Relaxed structures from a DFT study of InGaZnO4 (R3m) with Ca on 11.1% of the Zn sites (1.4×10²¹ cm⁻³); crystal with Ga and Zn in separate layers, periodic array of neutral dopants, at the undoped r2SCAN lattice

They can include metastable forms, forms that only their symmetry keeps from distorting, and reference structures, such as a clean host or a free molecule. Many lattices were held, and may come from another functional.

A doped cell (1 Ca, 9 Ga, 9 In, 36 O and 8 Zn atoms), relaxed in r2SCAN on the undoped crystal's lattice:
63
Lattice="-4.966 8.6013 0 9.932 0 0 4.966 -0.9557 -8.5883" pbc="T T T"
Zn 9.936 1.902 -8.577
Ca 4.97 4.761 -8.582
Zn 0.004 7.644 -8.585
O 4.97 0.967 -8.041
O 8.279 0.954 -8.023
O 11.593 0.954 -8.024
O 3.132 3.719 -7.976
O 6.808 3.719 -7.975
O 9.937 3.823 -8.026
O 1.665 6.677 -8.033
O 8.276 6.676 -8.033
O 4.97 6.873 -7.988
O 4.969 4.773 -6.169
Ga 4.97 0.952 -6.056
Ga 8.28 0.95 -6.052
Ga 11.592 0.951 -6.052
O 9.936 1.898 -6.106
Ga 3.286 3.798 -6.051
Ga 6.653 3.798 -6.05
Ga 9.936 3.813 -6.069
Ga 1.661 6.695 -6.063
Ga 8.278 6.694 -6.062
O 0.004 7.648 -6.094
O 3.319 1.882 -6.031
O 6.62 1.882 -6.03
O 1.644 4.791 -6.007
O 8.296 4.791 -6.006
Ga 4.97 6.719 -6.05
O 3.302 7.653 -6.048
O 6.638 7.653 -6.048
O 1.646 0.96 -4.095
O 4.97 0.955 -4.095
O 8.293 0.959 -4.094
O 0.005 3.763 -4.13
O 3.346 3.817 -4.115
O 6.593 3.817 -4.116
O -1.669 6.721 -4.123
O 1.677 6.72 -4.123
O 4.97 6.671 -4.11
In 1.665 4.773 -3.133
In 8.275 4.773 -3.134
In 0.004 7.653 -3.078
In 3.314 1.905 -3.036
In 6.625 1.905 -3.035
In 9.935 1.905 -3.014
In 4.97 4.775 -3.011
In 3.316 7.646 -3.044
In 6.624 7.647 -3.044
O 0.004 5.718 -2.156
O 3.313 -0.007 -1.979
O 6.627 -0.008 -1.979
O 9.936 -0.013 -1.965
O 1.664 2.883 -1.991
O 4.97 2.862 -1.965
O 8.275 2.884 -1.991
O 3.3 5.73 -1.995
O 6.641 5.731 -1.995
Zn 3.295 0.033 -0.016
Zn 6.645 0.033 -0.016
Zn 1.686 2.828 -0.029
Zn 8.254 2.828 -0.029
Zn 3.357 5.732 -0.036
Zn 6.585 5.732 -0.035
